Relaxed structures: Gd3Cu3Sb4

One point defect at a time was put into Gd3Cu3Sb4: Cu vacancy; Sb-on-Cu antisite; Gd vacancy. The perfect cell has 40 atoms. Its lattice was held, and the atoms relaxed.

Gd3Cu3Sb4 (I-43d), spin-polarized, relaxed in PBEsol:
{"group": "I-43d", "cell": {"a": 9.496}, "sites": [["Cu", "12b", 0, 0.25, 0.875], ["Gd", "12a", 0, 0.25, 0.375], ["Sb", "16c", 0.0801, 0.0801, 0.0801]]}

Gd3Cu3Sb4 (I-43d), spin-polarized, relaxed in r2SCAN:
{"group": "I-43d", "cell": {"a": 9.616}, "sites": [["Cu", "12b", 0, 0.25, 0.875], ["Gd", "12a", 0, 0.25, 0.375], ["Sb", "16c", 0.0781, 0.0781, 0.0781]]}

A neutral Cu vacancy in Gd3Cu3Sb4 (I-43d), 40-atom cell, spin-polarized, relaxed in PBEsol:
{"group": "P-4", "cell": {"a": 9.496, "c": 9.496}, "sites": [["Cu", "1c", 0.5, 0.5, 0], ["Cu", "2g", 0, 0.5, 0.747], ["Cu", "4h", 0.1251, 0.7504, 0.1248], ["Cu", "4h", 0.2502, 0.376, 0.3743], ["Gd", "1a", 0, 0, 0], ["Gd", "1d", 0.5, 0.5, 0.5], ["Gd", "2g", 0, 0.5, 0.247], ["Gd", "4h", 0.1155, 0.2395, 0.6194], ["Gd", "4h", 0.2503, 0.625, 0.8749], ["Sb", "4h", 0.0773, 0.3279, 0.951], ["Sb", "4h", 0.0789, 0.1727, 0.2959], ["Sb", "4h", 0.1722, 0.5776, 0.5466], ["Sb", "4h", 0.3288, 0.5808, 0.2042]]}

A neutral Cu vacancy in Gd3Cu3Sb4 (I-43d), 40-atom cell, spin-polarized, relaxed in r2SCAN:
{"group": "P-4", "cell": {"a": 9.616, "c": 9.616}, "sites": [["Cu", "1c", 0.5, 0.5, 0], ["Cu", "2g", 0, 0.5, 0.7465], ["Cu", "4h", 0.1255, 0.7506, 0.1247], ["Cu", "4h", 0.2503, 0.3763, 0.3744], ["Gd", "1a", 0, 0, 0], ["Gd", "1d", 0.5, 0.5, 0.5], ["Gd", "2g", 0, 0.5, 0.2456], ["Gd", "4h", 0.1137, 0.2389, 0.6192], ["Gd", "4h", 0.2503, 0.6248, 0.8745], ["Sb", "4h", 0.0746, 0.3257, 0.9481], ["Sb", "4h", 0.0768, 0.1758, 0.2976], ["Sb", "4h", 0.1745, 0.575, 0.5489], ["Sb", "4h", 0.3266, 0.578, 0.2013]]}

A neutral Sb-on-Cu antisite in Gd3Cu3Sb4 (I-43d), 40-atom cell, spin-polarized, relaxed in PBEsol:
{"group": "P-4", "cell": {"a": 9.496, "c": 9.496}, "sites": [["Cu", "1c", 0.5, 0.5, 0], ["Cu", "2g", 0, 0.5, 0.7461], ["Cu", "4h", 0.13, 0.7474, 0.1193], ["Cu", "4h", 0.2509, 0.3751, 0.3749], ["Gd", "1a", 0, 0, 0], ["Gd", "1d", 0.5, 0.5, 0.5], ["Gd", "2g", 0, 0.5, 0.2458], ["Gd", "4h", 0.1335, 0.2568, 0.6301], ["Gd", "4h", 0.2509, 0.6156, 0.8755], ["Sb", "1b", 0, 0, 0.5], ["Sb", "4h", 0.0802, 0.3327, 0.9562], ["Sb", "4h", 0.0899, 0.1815, 0.2658], ["Sb", "4h", 0.1683, 0.5834, 0.5417], ["Sb", "4h", 0.3308, 0.5782, 0.2054]]}

A neutral Sb-on-Cu antisite in Gd3Cu3Sb4 (I-43d), 40-atom cell, spin-polarized, relaxed in r2SCAN:
{"group": "P-4", "cell": {"a": 9.616, "c": 9.616}, "sites": [["Cu", "1c", 0.5, 0.5, 0], ["Cu", "2g", 0, 0.5, 0.7435], ["Cu", "4h", 0.1305, 0.7472, 0.1189], ["Cu", "4h", 0.2511, 0.3751, 0.3741], ["Gd", "1a", 0, 0, 0], ["Gd", "1d", 0.5, 0.5, 0.5], ["Gd", "2g", 0, 0.5, 0.2441], ["Gd", "4h", 0.1368, 0.2564, 0.6295], ["Gd", "4h", 0.2499, 0.6145, 0.8752], ["Sb", "1b", 0, 0, 0.5], ["Sb", "4h", 0.0778, 0.3309, 0.9535], ["Sb", "4h", 0.0877, 0.1842, 0.266], ["Sb", "4h", 0.17, 0.5817, 0.5431], ["Sb", "4h", 0.3296, 0.5762, 0.2027]]}

A neutral Gd vacancy in Gd3Cu3Sb4 (I-43d), 40-atom cell, spin-polarized, relaxed in PBEsol:
{"group": "P-4", "cell": {"a": 9.496, "c": 9.496}, "sites": [["Cu", "1b", 0, 0, 0.5], ["Cu", "1c", 0.5, 0.5, 0], ["Cu", "2g", 0, 0.5, 0.7489], ["Cu", "4h", 0.1242, 0.7494, 0.1236], ["Cu", "4h", 0.2575, 0.3811, 0.377], ["Gd", "1a", 0, 0, 0], ["Gd", "2g", 0, 0.5, 0.2555], ["Gd", "4h", 0.1268, 0.2514, 0.624], ["Gd", "4h", 0.2507, 0.6247, 0.8725], ["Sb", "4h", 0.0786, 0.1717, 0.2972], ["Sb", "4h", 0.0787, 0.3284, 0.953], ["Sb", "4h", 0.1759, 0.5763, 0.5486], ["Sb", "4h", 0.3271, 0.5799, 0.2016]]}

A neutral Gd vacancy in Gd3Cu3Sb4 (I-43d), 40-atom cell, spin-polarized, relaxed in r2SCAN:
{"group": "P-4", "cell": {"a": 9.616, "c": 9.616}, "sites": [["Cu", "1b", 0, 0, 0.5], ["Cu", "1c", 0.5, 0.5, 0], ["Cu", "2g", 0, 0.5, 0.7484], ["Cu", "4h", 0.1242, 0.7495, 0.1231], ["Cu", "4h", 0.2584, 0.3824, 0.3771], ["Gd", "1a", 0, 0, 0], ["Gd", "2g", 0, 0.5, 0.2566], ["Gd", "4h", 0.1274, 0.2518, 0.6237], ["Gd", "4h", 0.2505, 0.6258, 0.8716], ["Sb", "4h", 0.0753, 0.1735, 0.2994], ["Sb", "4h", 0.0755, 0.3256, 0.9499], ["Sb", "4h", 0.1781, 0.5741, 0.5511], ["Sb", "4h", 0.3237, 0.5779, 0.1972]]}
